Relaxed structures: FePt2Ni

The amount of Al in FePt2Ni was varied, by putting it in place of one Ni atom in cells of 32 and 16 atoms. In each cell the atoms and the lattice relaxed.

Al substituting for Ni in FePt2Ni (P4/mmm), 12.5% Al, spin-polarized, relaxed in PBE (VASP):
{"group": "I4/mmm", "cell": {"a": 7.726, "c": 14.744}, "sites": [["Al", "2a", 0, 0, 0], ["Fe", "4d", 0, 0.5, 0.25], ["Fe", "4e", 0, 0, 0.2485], ["Fe", "8f", 0.25, 0.25, 0.25], ["Ni", "2b", 0, 0, 0.5], ["Ni", "4c", 0, 0.5, 0], ["Ni", "8h", 0.2443, 0.2443, 0.5], ["Pt", "16n", 0, 0.2499, 0.3741], ["Pt", "16n", 0, 0.2513, 0.1231]]}

Al substituting for Ni in FePt2Ni (P4/mmm), 25% Al, spin-polarized, relaxed in PBE (VASP):
{"group": "I4/mmm", "cell": {"a": 5.487, "c": 14.674}, "sites": [["Al", "2b", 0, 0, 0.5], ["Fe", "4d", 0, 0.5, 0.25], ["Fe", "4e", 0, 0, 0.2519], ["Ni", "2a", 0, 0, 0], ["Ni", "4c", 0, 0.5, 0], ["Pt", "16m", 0.2487, 0.2487, 0.1246]]}
